Relaxed structures: MnGaGe

In MnGaGe, one Mn atom in 8 was replaced by Cd, In or Sn. All runs used one cell of 24 atoms, in which the atoms and the lattice relaxed.

Cd substituting for Mn in MnGaGe (P4/nmm), 1 in 8, spin-polarized, relaxed in r2SCAN:
{"group": "I-4m2", "cell": {"a": 8.219, "c": 11.841}, "sites": [["Cd", "2a", 0, 0, 0], ["Ga", "8i", 0, 0.2485, 0.3537], ["Ga", "8i", 0, 0.2637, 0.8477], ["Ge", "8i", 0, 0.2472, 0.6381], ["Ge", "8i", 0, 0.2633, 0.1441], ["Mn", "2b", 0, 0, 0.5], ["Mn", "4f", 0, 0.5, 0.501], ["Mn", "8g", 0.2484, 0.2484, 0]]}

Cd substituting for Mn in MnGaGe (P4/nmm), 1 in 8, spin-polarized, relaxed in PBEsol:
{"group": "I-4m2", "cell": {"a": 7.94, "c": 11.442}, "sites": [["Cd", "2a", 0, 0, 0], ["Ga", "8i", 0, 0.2449, 0.3609], ["Ga", "8i", 0, 0.267, 0.8472], ["Ge", "8i", 0, 0.2468, 0.6306], ["Ge", "8i", 0, 0.2696, 0.1453], ["Mn", "2b", 0, 0, 0.5], ["Mn", "4f", 0, 0.5, 0.0007], ["Mn", "8g", 0.2451, 0.2451, 0]]}

In substituting for Mn in MnGaGe (P4/nmm), 1 in 8, spin-polarized, relaxed in r2SCAN:
{"group": "I-4m2", "cell": {"a": 8.213, "c": 11.873}, "sites": [["Ga", "8i", 0, 0.2465, 0.3547], ["Ga", "8i", 0, 0.2692, 0.8467], ["Ge", "8i", 0, 0.2466, 0.6378], ["Ge", "8i", 0, 0.268, 0.1455], ["In", "2a", 0, 0, 0], ["Mn", "2b", 0, 0, 0.5], ["Mn", "4f", 0, 0.5, 0.5001], ["Mn", "8g", 0.2475, 0.2475, 0]]}

In substituting for Mn in MnGaGe (P4/nmm), 1 in 8, spin-polarized, relaxed in PBEsol:
{"group": "I-4m2", "cell": {"a": 7.973, "c": 11.421}, "sites": [["Ga", "8i", 0, 0.2438, 0.3634], ["Ga", "8i", 0, 0.2711, 0.8453], ["Ge", "8i", 0, 0.2464, 0.6284], ["Ge", "8i", 0, 0.2735, 0.1474], ["In", "2a", 0, 0, 0], ["Mn", "2b", 0, 0, 0.5], ["Mn", "4f", 0, 0.5, 0.001], ["Mn", "8g", 0.2413, 0.2413, 0]]}

Sn substituting for Mn in MnGaGe (P4/nmm), 1 in 8, spin-polarized, relaxed in r2SCAN:
{"group": "I-4m2", "cell": {"a": 8.223, "c": 11.876}, "sites": [["Ga", "8i", 0, 0.2462, 0.3557], ["Ga", "8i", 0, 0.2725, 0.8464], ["Ge", "8i", 0, 0.2465, 0.6376], ["Ge", "8i", 0, 0.2734, 0.1467], ["Mn", "2b", 0, 0, 0.5], ["Mn", "4f", 0, 0.5, 0.5004], ["Mn", "8g", 0.2463, 0.2463, 0], ["Sn", "2a", 0, 0, 0]]}

Sn substituting for Mn in MnGaGe (P4/nmm), 1 in 8, spin-polarized, relaxed in PBEsol:
{"group": "I-4m2", "cell": {"a": 7.993, "c": 11.401}, "sites": [["Ga", "8i", 0, 0.2428, 0.3652], ["Ga", "8i", 0, 0.2743, 0.8442], ["Ge", "8i", 0, 0.2457, 0.6269], ["Ge", "8i", 0, 0.2769, 0.1487], ["Mn", "2b", 0, 0, 0.5], ["Mn", "4f", 0, 0.5, 0.0011], ["Mn", "8g", 0.2388, 0.2388, 0], ["Sn", "2a", 0, 0, 0]]}
